Relaxed structures: MgHgZn2Te2Se2

In MgHgZn2Te2Se2, every Mg atom was replaced by Be, Cd, Sn or Pb. Each began in the structure of MgHgZn2Te2Se2, and the atoms and the lattice relaxed within its symmetry.

BeHgZn2Te2Se2 (P1), relaxed in PBEsol:
8
Lattice="-2.8845 2.9394 5.8355 2.9418 -2.9044 5.8463 2.8848 2.9046 -5.8175" pbc="T T T"
Te 1.278 4.372 -1.579
Zn 5.685 0.021 0.028
Te 1.473 1.289 1.604
Be 2.947 -0.161 2.935
Zn 0.038 3.069 2.929
Se 1.644 -1.443 4.238
Hg 0.126 0.046 5.842
Se 1.49 1.644 7.464

BeHgZn2Te2Se2 (P1), relaxed in r2SCAN:
8
Lattice="-2.9042 2.9659 5.883 2.966 -2.9255 5.8933 2.9043 2.9254 -5.8623" pbc="T T T"
Te 1.289 4.41 -1.584
Zn 5.729 0.021 0.031
Te 1.48 1.303 1.614
Be 2.97 -0.165 2.96
Zn 0.039 3.095 2.954
Se 1.659 -1.458 4.27
Hg 0.127 0.049 5.889
Se 1.506 1.663 7.528

CdHgZn2Te2Se2 (P1), relaxed in PBEsol:
8
Lattice="-3.0687 3.0689 6.0437 3.0201 -3.0238 5.9962 3.0684 3.0235 -6.0208" pbc="T T T"
Se 4.581 1.371 -1.521
Te 1.351 1.513 1.526
Cd 3.069 -0.131 2.998
Zn 0.019 3.211 3.021
Te -1.55 1.72 4.513
Hg 0.058 0.004 6.019
Zn 2.873 3.055 6.019
Se 1.653 1.553 7.521

CdHgZn2Te2Se2 (P1), relaxed in r2SCAN:
8
Lattice="-3.0981 3.0985 6.0889 3.0435 -3.0474 6.0354 3.0981 3.0475 -6.063" pbc="T T T"
Se 4.62 1.376 -1.533
Te 1.361 1.529 1.536
Cd 3.094 -0.136 3.019
Zn 0.017 3.239 3.043
Te -1.568 1.74 4.545
Hg 0.052 0.009 6.062
Zn 2.897 3.087 6.061
Se 1.673 1.575 7.575

SnHgZn2Te2Se2 (P1), relaxed in PBEsol:
8
Lattice="-3.6208 2.8108 6.5272 2.7537 -2.7825 6.0659 3.6568 2.8197 -6.5083" pbc="T T T"
Se 4.664 1.46 -1.728
Te 1.409 1.411 1.572
Sn 3.093 -0.583 2.975
Zn -0.135 2.929 3.148
Te -1.99 1.685 4.703
Zn 2.685 2.895 5.932
Hg -0.492 0.091 6.501
Se 1.49 1.518 7.534

SnHgZn2Te2Se2 (P1), relaxed in r2SCAN:
8
Lattice="-3.6345 2.8985 6.5377 2.7927 -2.8568 6.0861 3.6618 2.8844 -6.5137" pbc="T T T"
Se 4.703 1.442 -1.714
Te 1.404 1.468 1.573
Sn 3.1 -0.515 2.982
Zn -0.141 3.026 3.157
Te -1.983 1.73 4.728
Zn 2.715 2.955 5.977
Hg -0.458 0.08 6.494
Se 1.52 1.539 7.555

PbHgZn2Te2Se2 (P1), relaxed in PBEsol:
8
Lattice="-3.4589 3.0116 6.4063 2.7671 -2.815 5.9501 3.5783 2.9367 -6.3033" pbc="T T T"
Se 4.568 1.53 -1.668
Zn 6.162 0.209 -0.421
Hg 3.106 3.102 0.015
Te 1.416 1.488 1.568
Pb 3.272 -0.405 3.07
Zn 0.001 3.115 3.118
Te -1.868 1.964 4.662
Se 1.581 1.553 7.337

PbHgZn2Te2Se2 (P1), relaxed in r2SCAN:
8
Lattice="-3.5201 3.0461 6.43 2.8425 -2.9186 6.02 3.59 2.9896 -6.3636" pbc="T T T"
Se 4.642 1.455 -1.634
Zn 6.28 0.129 -0.415
Te 1.406 1.55 1.552
Pb 3.214 -0.41 3.029
Zn -0.051 3.157 3.132
Te -1.884 1.918 4.696
Hg -0.406 0.14 6.35
Se 1.63 1.545 7.43

CdHgZn2Te2Se2 (P1), held on the lattice of MgHgZn2Te2Se2, relaxed in HSE06:
8
Lattice="-3.0794 3.084 6.0722 3.0402 -3.043 6.0315 3.0803 3.0439 -6.0514" pbc="T T T"
Se 4.601 1.387 -1.523
Te 1.372 1.525 1.53
Cd 3.084 -0.132 3.017
Zn 0.02 3.227 3.035
Te -1.551 1.716 4.537
Hg 0.064 0.006 6.052
Zn 2.894 3.073 6.052
Se 1.661 1.558 7.561

CdHgZn2Te2Se2 (P1), held on the lattice of MgHgZn2Te2Se2, relaxed in PBEsol:
8
Lattice="-3.062 3.0594 6.0051 3.0097 -3.0173 5.9574 3.0628 3.0181 -5.9838" pbc="T T T"
Se 4.571 1.371 -1.513
Te 1.347 1.509 1.516
Cd 3.062 -0.131 2.978
Zn 0.019 3.203 3
Te -1.546 1.717 4.484
Hg 0.054 0.001 5.981
Zn 2.863 3.046 5.979
Se 1.647 1.547 7.471

CdHgZn2Te2Se2 (P1), held on the lattice of MgHgZn2Te2Se2, relaxed in r2SCAN:
8
Lattice="-3.0755 3.083 6.048 3.0329 -3.035 6.0023 3.0761 3.0357 -6.0238" pbc="T T T"
Se 4.595 1.37 -1.52
Te 1.353 1.52 1.529
Cd 3.082 -0.135 3.003
Zn 0.022 3.226 3.023
Te -1.554 1.733 4.515
Hg 0.058 0.008 6.025
Zn 2.886 3.072 6.026
Se 1.672 1.564 7.529
